Relaxed structures: EuMn2As2

One point defect at a time was put into EuMn2As2: Eu vacancy; B interstitial. The perfect cell has 30 atoms. Its lattice was held, and the atoms relaxed.

EuMn2As2 (P-3m1), spin-polarized, relaxed in PBEsol:
{"group": "P-3m1", "cell": {"a": 4.044, "c": 6.906}, "sites": [["As", "2d", "1/3", "2/3", 0.7333], ["Eu", "1a", 0, 0, 0], ["Mn", "2d", "1/3", "2/3", 0.3881]]}

A neutral Eu vacancy in EuMn2As2 (P-3m1), 30-atom cell, spin-polarized, relaxed in PBEsol:
{"group": "P-31m", "cell": {"a": 7.004, "c": 13.812}, "sites": [["As", "6k", 0, 0.3294, 0.8661], ["As", "6k", 0, 0.3329, 0.3669], ["Eu", "1b", 0, 0, 0.5], ["Eu", "2c", "1/3", "2/3", 0], ["Eu", "2d", "1/3", "2/3", 0.5], ["Mn", "6k", 0, 0.3339, 0.1942], ["Mn", "6k", 0, 0.3342, 0.6938]]}

A neutral B interstitial in EuMn2As2 (P-3m1), 30-atom cell, spin-polarized, relaxed in PBEsol:
{"group": "P-31m", "cell": {"a": 7.004, "c": 13.812}, "sites": [["As", "6k", 0, 0.3302, 0.1168], ["As", "6k", 0, 0.364, 0.6159], ["B", "1b", 0, 0, 0.5], ["Eu", "2e", 0, 0, 0.2569], ["Eu", "4h", "1/3", "2/3", 0.2474], ["Mn", "6k", 0, 0.2953, 0.4438], ["Mn", "6k", 0, 0.3346, 0.944]]}
